Relaxed structures: Pt3NiSi4

In Pt3NiSi4, a fraction x of the Ni atoms was replaced by Ir. Every composition used one cell of 16 atoms with 2 of these sites, and the atoms and the lattice relaxed.

Pt3NiSi4 (Cm), relaxed in PBEsol (VASP):
{"group": "Cm", "cell": {"a": 10.932, "b": 7.065, "c": 5.851, "beta": 90.08}, "sites": [["Ni", "2a", 0.1237, 0, 0.6911], ["Ni", "2a", 0.3708, 0.5, 0.807], ["Pt", "2a", 0.1274, 0.5, 0.6997], ["Pt", "2a", 0.3748, 0, 0.7993], ["Pt", "4b", 0.1246, 0.2413, 0.3147], ["Pt", "4b", 0.3748, 0.2558, 0.1841], ["Si", "2a", 0.0354, 0, 0.053], ["Si", "2a", 0.0365, 0.5, 0.0924], ["Si", "2a", 0.2849, 0, 0.4189], ["Si", "2a", 0.2915, 0.5, 0.4317], ["Si", "4b", 0.2124, 0.2398, 0.9086], ["Si", "4b", 0.4655, 0.2683, 0.5961]]}

Pt6NiIrSi8 (Cm), relaxed in PBEsol (VASP):
{"group": "Cm", "cell": {"a": 10.947, "b": 7.126, "c": 5.914, "beta": 90.07}, "sites": [["Ir", "2a", 0.1237, 0, 0.6964], ["Ni", "2a", 0.3723, 0.5, 0.8092], ["Pt", "2a", 0.1272, 0.5, 0.6956], ["Pt", "2a", 0.3771, 0, 0.7995], ["Pt", "4b", 0.1244, 0.25, 0.3092], ["Pt", "4b", 0.3748, 0.2554, 0.1855], ["Si", "2a", 0.0339, 0, 0.0713], ["Si", "2a", 0.036, 0.5, 0.0849], ["Si", "2a", 0.2845, 0, 0.4133], ["Si", "2a", 0.2911, 0.5, 0.432], ["Si", "4b", 0.2141, 0.2496, 0.9125], ["Si", "4b", 0.4639, 0.2654, 0.5916]]}

Pt3IrSi4 (Cm), relaxed in PBEsol (VASP):
{"group": "Cm", "cell": {"a": 10.974, "b": 7.172, "c": 5.956, "beta": 90.02}, "sites": [["Ir", "2a", 0.1271, 0, 0.3033], ["Ir", "2a", 0.3727, 0.5, 0.1945], ["Pt", "2a", 0.123, 0.5, 0.3071], ["Pt", "2a", 0.3773, 0, 0.195], ["Pt", "4b", 0.1241, 0.2497, 0.6929], ["Pt", "4b", 0.3741, 0.2497, 0.807], ["Si", "2a", 0.0359, 0.5, 0.915], ["Si", "2a", 0.0368, 0, 0.925], ["Si", "2a", 0.2848, 0, 0.5812], ["Si", "2a", 0.2882, 0.5, 0.5785], ["Si", "4b", 0.2146, 0.2501, 0.0876], ["Si", "4b", 0.4645, 0.2575, 0.4127]]}
